Relaxed structures: Pb2HgO2Cl2

In Pb2HgO2Cl2, a fraction x of the Pb atoms was replaced by Sn. Every composition used one cell of 7 atoms with 2 of these sites, and the atoms and the lattice relaxed.

Pb2HgO2Cl2 (C2/m), relaxed in r2SCAN (our DFT code):
{"group": "C2/m", "cell": {"a": 11.84, "b": 3.928, "c": 8.009, "beta": 123.21}, "sites": [["Cl", "4i", 0.0601, 0.5, 0.3324], ["Hg", "2a", 0, 0, 0], ["O", "4i", 0.1913, 0, 0.0617], ["Pb", "4i", 0.1797, 0, 0.759]]}

Pb2HgO2Cl2 (C2/m), relaxed in PBEsol (our DFT code):
{"group": "C2/m", "cell": {"a": 11.79, "b": 3.89, "c": 7.906, "beta": 123.58}, "sites": [["Cl", "4i", 0.0602, 0.5, 0.3355], ["Hg", "2a", 0, 0, 0], ["O", "4i", 0.1917, 0, 0.0637], ["Pb", "4i", 0.1768, 0, 0.7535]]}

Pb2HgO2Cl2 (C2/m), relaxed in LDA (SIESTA):
{"group": "C2/m", "cell": {"a": 11.627, "b": 3.852, "c": 7.433, "beta": 122.03}, "sites": [["Cl", "4i", 0.068, 0.5, 0.3308], ["Hg", "2a", 0, 0, 0], ["O", "4i", 0.1969, 0, 0.0738], ["Pb", "4i", 0.1792, 0, 0.7411]]}

SnPbHgO2Cl2 (Cm), relaxed in r2SCAN (our DFT code):
{"group": "Cm", "cell": {"a": 11.899, "b": 3.863, "c": 8.154, "beta": 124.8}, "sites": [["Cl", "2a", 0.0503, 0.5, 0.3116], ["Cl", "2a", 0.437, 0, 0.6647], ["Hg", "2a", 0.4966, 0.5, 0.9894], ["O", "2a", 0.1913, 0, 0.0543], ["O", "2a", 0.306, 0.5, 0.9393], ["Pb", "2a", 0.3345, 0.5, 0.2552], ["Sn", "2a", 0.1843, 0, 0.7856]]}

SnPbHgO2Cl2 (Cm), relaxed in PBEsol (our DFT code):
{"group": "Cm", "cell": {"a": 11.833, "b": 3.833, "c": 8.028, "beta": 125.39}, "sites": [["Cl", "2a", 0.053, 0.5, 0.3175], ["Cl", "2a", 0.4355, 0, 0.6598], ["Hg", "2a", 0.497, 0.5, 0.991], ["O", "2a", 0.192, 0, 0.0574], ["O", "2a", 0.3048, 0.5, 0.935], ["Pb", "2a", 0.338, 0.5, 0.2616], ["Sn", "2a", 0.1798, 0, 0.7777]]}

SnPbHgO2Cl2 (Cm), relaxed in LDA (SIESTA):
{"group": "Cm", "cell": {"a": 11.709, "b": 3.785, "c": 7.476, "beta": 123.91}, "sites": [["Cl", "2a", 0.0631, 0.5, 0.3148], ["Cl", "2a", 0.4026, 0, 0.6592], ["Hg", "2a", 0.0039, 0, 0.9949], ["O", "2a", 0.2046, 0, 0.0726], ["O", "2a", 0.3024, 0.5, 0.9214], ["Pb", "2a", 0.3384, 0.5, 0.2749], ["Sn", "2a", 0.1849, 0, 0.7621]]}

Sn2HgO2Cl2 (C2/m), unstable to distortion according to a learned potential, relaxed in r2SCAN (our DFT code):
{"group": "C2/m", "cell": {"a": 11.948, "b": 3.793, "c": 8.491, "beta": 125.18}, "sites": [["Cl", "4i", 0.0437, 0.5, 0.3021], ["Hg", "2a", 0, 0, 0], ["O", "4i", 0.1925, 0, 0.0495], ["Sn", "4i", 0.174, 0, 0.7803]]}

Sn2HgO2Cl2 (C2/m), unstable to distortion according to a learned potential, relaxed in PBEsol (our DFT code):
{"group": "C2/m", "cell": {"a": 11.881, "b": 3.775, "c": 8.268, "beta": 126.57}, "sites": [["Cl", "4i", 0.0513, 0.5, 0.314], ["Hg", "2a", 0, 0, 0], ["O", "4i", 0.1944, 0, 0.0553], ["Sn", "4i", 0.1675, 0, 0.7687]]}

Sn2HgO2Cl2 (C2/m), unstable to distortion according to a learned potential, relaxed in LDA (SIESTA) (doubtful: it relaxed to a cell whose proportions differ from the given one's by over 8%):
{"group": "C2/m", "cell": {"a": 11.939, "b": 3.712, "c": 7.629, "beta": 125.82}, "sites": [["Cl", "4i", 0.0659, 0.5, 0.3136], ["Hg", "2a", 0, 0, 0], ["O", "4i", 0.2028, 0, 0.0711], ["Sn", "4i", 0.1709, 0, 0.7536]]}
